Crystal record: Cu2FeF5 (C2/c)

The starting structure is that of Li2FeF5 (C2/c), with Li replaced by Cu.

VASP relaxed the atoms and the lattice in PBE+U, with PBE PAW potentials (F, Fe_pv, Cu), a 520 eV cutoff, Gaussian smearing of 0.05 eV, U = 5.3 eV on Fe d and 5×5×3 k-points along the computed cell's own vectors. r2SCAN was run once at that geometry, with no U, from the same starting spins. The spins are collinear and spin–orbit coupling is left out, so no moment has an orbital part. An atom's moment is the part within a sphere round it, so the atoms' moments needn't add up to the cell's. In a test, such moments on V to Ni lay typically 0.2 to 0.4 μB from measured ordered moments. In a test, a search of spin orders like the one below ended with antiparallel spins for three in four known antiferromagnets, and with parallel ones for seven in eight ferromagnets.

Computing times, on virtual CPUs of a shared Intel Xeon server
Method | k-points | Work | Runs | Total CPU time
PBE+U (VASP) | 5×5×3 | 1 cell of 16 atoms, relaxed | 5 | 26 h
r2SCAN (VASP) | 5×5×3 | 1 cell of 16 atoms, fixed geometry | 1 | 8.8 h
A total includes any relaxation, mostly from another method's geometry, and further runs for band edges, spin states, other properties or references, whose cells and meshes can differ.

In a metal, r2SCAN tends to overstate moments. The PBE+U formation energy is against the pure elements, each relaxed by the same method but with no U on Fe. It includes the fitted corrections of Wang et al. (2021) that the Materials Project uses: −0.462 eV for each F and −2.256 eV for each Fe. In a test on known compounds, such values lay typically 0.05 eV per atom from measured enthalpies, and over 0.18 in one case of ten. It doesn't show whether the crystal is stable against other compounds.

The crystal is monoclinic (C2/c). Its 16-atom cell in extended XYZ format, in Å:
16
Lattice="5.3776 -2.6804 0.2076 5.3776 2.6804 0.2076 -2.584 0 6.9322" pbc="T T T"
F 4.166 0.851 0.289
F 2.874 -0.851 3.755
F 7.992 -0.863 2.805
F 1.471 -0.863 1.077
F 6.7 0.863 6.271
F 0.179 0.863 4.543
F 5.297 0.851 3.592
F 4.732 -1.613 1.941
F 4.005 -0.851 7.058
F 3.44 1.613 5.407
Fe -1.292 0 3.466
Fe 0 0 0
Cu 3.282 0.018 1.919
Cu 1.99 -0.018 5.385
Cu 6.181 0.018 1.963
Cu 4.889 -0.018 5.429

Spin moments in μB, in the same order of atoms:
PBE+U: 0.06 0.06 0.05 0.05 0.05 0.05 0.06 0.05 0.06 0.05 3.79 3.79 0.42 0.42 0.42 0.42
r2SCAN: 0.07 0.07 0.07 0.07 0.07 0.07 0.07 0.07 0.07 0.07 3.81 3.81 0.38 0.38 0.38 0.38

Net spin moment of the 16-atom cell: PBE+U gives 10.00 μB, r2SCAN gives 10.00 μB
Formation energy: PBE+U gives −1.948 eV/atom
Volume: PBE+U gives 12.67 Å³ per atom

In PBE+U the state given has parallel spins, and no gap or one of under 0.1 eV. Its spins started with sizes of 5 μB on Fe and 1 μB on Cu. The crystal was first relaxed from a start with parallel spins, and two other patterns of signs were then tried at that geometry. The first state is the one given. The nearest other had antiparallel spins that cancel, and lay 24 meV per atom of Cu or Fe above it. An order that wasn't tried may lie lower. The relaxation kept the symmetry of the atoms and their starting spins. Any distortions of under 0.02 Å were then averaged out.